Crystal record: SbNbCl4I4 (Pmmm)

This crystal was derived from SbNbCl4I4 (Imm2; itself made from TaCl2I2 by substitution) by rearranging the Nb and Sb atoms into a pattern of space group Pmmm.

VASP relaxed the cell in PBE+D3(BJ), with PBE PAW potentials (Cl, Nb_sv, Sb, I), a 500 eV cutoff, Gaussian smearing of 0.1 eV.

Computing times, on virtual CPUs of a shared server
Method | k-points | One run
PBE+D3(BJ) (VASP) | 8×4×3 | 3.2 min on 2 CPUs
r2SCAN+rVV10 (VASP) | 8×4×3 | 7.1 min on 2 CPUs
HSEsol (VASP) | 4×2×2 | 5.4 min on 8 CPUs
One run is the wall time to compute the 10-atom cell from scratch, at fixed geometry with those k-points, plus any analysis of its bands, orbitals and charges, which differs between methods.

The density of states is a broadened average over interpolated bands, and can be 20% or more from the value at the Fermi level itself. The formation energy's elemental references include the I2 molecule.

data_SbNbCl4I4
_symmetry_space_group_name_H-M 'Pmmm'
_symmetry_Int_Tables_number 47
_cell_length_a 3.899
_cell_length_b 8.347
_cell_length_c 9.461
_cell_angle_alpha 90
_cell_angle_beta 90
_cell_angle_gamma 90
loop_
_atom_site_label
_atom_site_fract_x
_atom_site_fract_y
_atom_site_fract_z
Cl1 0 0.3033 0.5
Cl2 0 0.2225 0
Nb1 0 0.5 0
Sb1 0 0 0.5
I1 0.5 0 0.2622
I2 0.5 0.5 0.2172

Property | PBE+D3(BJ)
Formation energy (eV/atom) | −0.875
Volume per atom (Å³) | 30.79
Density of states at E_F (states/eV per atom) | 0.30

It has no band gap in PBE+D3(BJ), and the states at the Fermi level are mainly I p and Nb d.